Relaxed structures: CaGe2O5

In CaGe2O5, one Ge atom in 8 (site 3 of 3) was replaced by C, Ru or Ir. All runs used one cell of 32 atoms, in which the atoms and the lattice relaxed.

Ru substituting for Ge (site 3 of 3) in CaGe2O5 (P-1), 1 in 8, relaxed in HSE06:
32
Lattice="3.74 5.3418 0.0109 2.956 -3.0415 -6.2996 -4.0344 2.387 -6.4186" pbc="T T T"
O 2.776 3.713 -11.147
O 1.194 1.8 -10.074
Ge 1.968 3.449 -9.536
O -0.922 -0.25 -8.996
O 3.638 2.613 -8.984
Ru -1.298 1.295 -8.129
Ge 3.842 1.197 -7.982
O 1.127 3.238 -7.917
Ca -0.681 4.657 -7.828
Ca 0.942 -0.912 -7.731
O 2.339 0.913 -7.11
O 0.794 6.317 -7.119
O 5.068 1.234 -6.71
O -0.348 1.345 -6.554
Ge -3.995 2.365 -6.427
Ge 1.339 2.367 -6.323
O 2.95 3.398 -5.962
O -2.447 3.469 -5.989
O 1.918 -1.631 -5.552
O 0.279 3.789 -5.584
Ca 3.382 0.15 -4.958
Ca 1.751 5.535 -4.993
O 1.499 1.435 -4.783
Ge 4.163 3.435 -4.664
Ge -1.217 3.464 -4.727
O 3.654 4.837 -3.76
O 4.364 2.015 -3.659
O -1.017 2.053 -3.709
Ge 0.648 1.187 -3.184
O 2.308 0.397 -2.692
O 1.391 2.862 -2.612
O -0.153 0.914 -1.568

Ru substituting for Ge (site 3 of 3) in CaGe2O5 (P-1), 1 in 8, relaxed in PBEsol:
32
Lattice="3.7145 5.3333 0.015 2.9384 -3.0433 -6.2886 -4.0493 2.4082 -6.4352" pbc="T T T"
O 2.741 3.697 -11.156
O 1.111 1.799 -10.041
Ge 1.918 3.453 -9.535
O -0.912 -0.222 -9.038
O 3.612 2.627 -8.992
Ru -1.288 1.318 -8.155
Ge 3.813 1.195 -7.989
O 1.078 3.279 -7.905
Ca -0.726 4.67 -7.819
Ca 0.899 -0.906 -7.708
O 2.294 0.899 -7.123
O 0.767 6.317 -7.141
O 5.023 1.208 -6.676
O -0.397 1.365 -6.536
Ge -4.004 2.387 -6.446
Ge 1.313 2.374 -6.323
O 2.932 3.411 -5.984
O -2.451 3.514 -6.032
O 0.266 3.813 -5.568
O 1.917 -1.614 -5.527
Ca 3.375 0.148 -4.968
Ca 1.727 5.54 -5.012
O 1.488 1.404 -4.794
Ge -1.248 3.472 -4.723
Ge 4.123 3.428 -4.639
O -1.055 2.05 -3.698
O 3.571 4.825 -3.73
O 4.311 1.991 -3.636
Ge 0.625 1.186 -3.186
O 2.302 0.388 -2.707
O 1.41 2.864 -2.641
O -0.18 0.941 -1.559

Ru substituting for Ge (site 3 of 3) in CaGe2O5 (P-1), 1 in 8, relaxed in r2SCAN:
32
Lattice="3.7218 5.3331 0.0202 2.9362 -3.0437 -6.2841 -4.0513 2.3976 -6.4277" pbc="T T T"
O 2.719 3.686 -11.147
O 1.129 1.792 -10.03
Ge 1.923 3.448 -9.524
O -0.924 -0.242 -9.038
O 3.604 2.615 -8.98
Ru -1.296 1.306 -8.152
Ge 3.812 1.194 -7.981
O 1.099 3.264 -7.894
Ca -0.727 4.657 -7.809
Ca 0.9 -0.907 -7.7
O 2.306 0.91 -7.111
O 0.761 6.316 -7.13
O 5.027 1.223 -6.688
O -0.369 1.339 -6.546
Ge -4.01 2.376 -6.438
Ge 1.314 2.367 -6.314
O 2.928 3.4 -5.951
O -2.455 3.481 -6.001
O 0.256 3.792 -5.563
O 1.908 -1.628 -5.522
Ca 3.371 0.15 -4.958
Ca 1.729 5.531 -5
O 1.475 1.415 -4.785
Ge -1.246 3.467 -4.711
Ge 4.128 3.429 -4.629
O -1.043 2.048 -3.699
O 3.603 4.825 -3.72
O 4.328 2 -3.633
Ge 0.628 1.187 -3.18
O 2.298 0.404 -2.698
O 1.39 2.866 -2.634
O -0.16 0.938 -1.554

Ir substituting for Ge (site 3 of 3) in CaGe2O5 (P-1), 1 in 8, spin-polarized, relaxed in HSE06:
32
Lattice="3.6841 5.3334 -0.007 2.9412 -3.0366 -6.2418 -4.0834 2.482 -6.44" pbc="T T T"
O 2.677 3.785 -11.145
O 1.072 1.894 -10.055
O 0.253 4.531 -10.029
Ge 1.911 3.524 -9.507
O 3.564 2.628 -9.001
O -0.866 -0.263 -8.876
Ir -1.371 1.413 -8.217
Ge 3.813 1.243 -7.974
O 1.046 3.285 -7.898
Ca -0.778 4.721 -7.819
Ca 0.88 -0.845 -7.59
O 0.688 6.449 -7.192
O 2.324 0.952 -7.092
O 5.02 1.268 -6.675
O -0.303 1.168 -6.623
Ge -4.061 2.5 -6.438
Ge 1.262 2.363 -6.331
O -2.489 3.546 -6.021
O 2.895 3.391 -5.929
O 0.198 3.81 -5.603
O 1.915 -1.6 -5.44
Ca 1.682 5.574 -5.063
Ca 3.352 0.222 -4.952
O 1.423 1.455 -4.787
Ge -1.297 3.535 -4.721
Ge 4.077 3.461 -4.602
O -1.075 2.117 -3.719
O 3.52 4.877 -3.748
Ge 0.569 1.245 -3.185
O 2.219 0.443 -2.717
O 1.377 2.884 -2.625
O -0.185 0.978 -1.545

Ir substituting for Ge (site 3 of 3) in CaGe2O5 (P-1), 1 in 8, spin-polarized, relaxed in PBEsol:
32
Lattice="3.6534 5.324 -0.0028 2.9139 -3.0341 -6.2192 -4.1021 2.509 -6.4576" pbc="T T T"
O 2.612 3.756 -11.155
O 0.956 1.9 -9.986
O 0.176 4.534 -10.011
Ge 1.847 3.541 -9.498
O 3.522 2.648 -9.006
O -0.847 -0.23 -8.931
Ir -1.365 1.445 -8.262
Ge 3.776 1.248 -7.979
O 1.005 3.36 -7.865
Ca -0.832 4.741 -7.798
Ca 0.824 -0.831 -7.557
O 0.659 6.463 -7.214
O 2.271 0.945 -7.103
O -0.345 1.18 -6.621
O 4.966 1.246 -6.64
Ge -4.074 2.526 -6.46
Ge 1.223 2.372 -6.328
O -2.504 3.597 -6.048
O 2.862 3.404 -5.932
O 0.171 3.836 -5.574
O 1.904 -1.584 -5.401
Ca 1.648 5.58 -5.086
Ca 3.332 0.222 -4.956
O 1.395 1.417 -4.799
Ge -1.34 3.549 -4.702
Ge 4.024 3.457 -4.56
O -1.119 2.113 -3.705
O 3.423 4.868 -3.705
Ge 0.54 1.247 -3.184
O 2.21 0.441 -2.736
O 1.398 2.884 -2.66
O -0.208 1.017 -1.529

Ir substituting for Ge (site 3 of 3) in CaGe2O5 (P-1), 1 in 8, spin-polarized, relaxed in r2SCAN:
32
Lattice="3.6648 5.3271 -0.0011 2.9198 -3.0358 -6.2193 -4.1001 2.4982 -6.4469" pbc="T T T"
O 2.612 3.759 -11.144
O 0.997 1.893 -9.993
O 0.202 4.535 -10.005
Ge 1.865 3.533 -9.49
O 3.527 2.635 -8.995
O -0.861 -0.251 -8.915
Ir -1.373 1.432 -8.247
Ge 3.783 1.246 -7.972
O 1.027 3.332 -7.864
Ca -0.823 4.729 -7.793
Ca 0.84 -0.839 -7.56
O 0.659 6.46 -7.202
O 2.289 0.954 -7.093
O 4.98 1.264 -6.655
O -0.327 1.174 -6.62
Ge -4.075 2.516 -6.447
Ge 1.233 2.369 -6.321
O -2.504 3.566 -6.021
O 2.868 3.395 -5.909
O 0.171 3.818 -5.574
O 1.901 -1.597 -5.403
Ca 1.657 5.574 -5.071
Ca 3.337 0.224 -4.948
O 1.391 1.432 -4.792
Ge -1.329 3.541 -4.697
Ge 4.04 3.459 -4.562
O -1.101 2.114 -3.705
O 3.468 4.87 -3.706
Ge 0.551 1.247 -3.18
O 2.211 0.457 -2.724
O 1.378 2.889 -2.651
O -0.186 1.006 -1.529
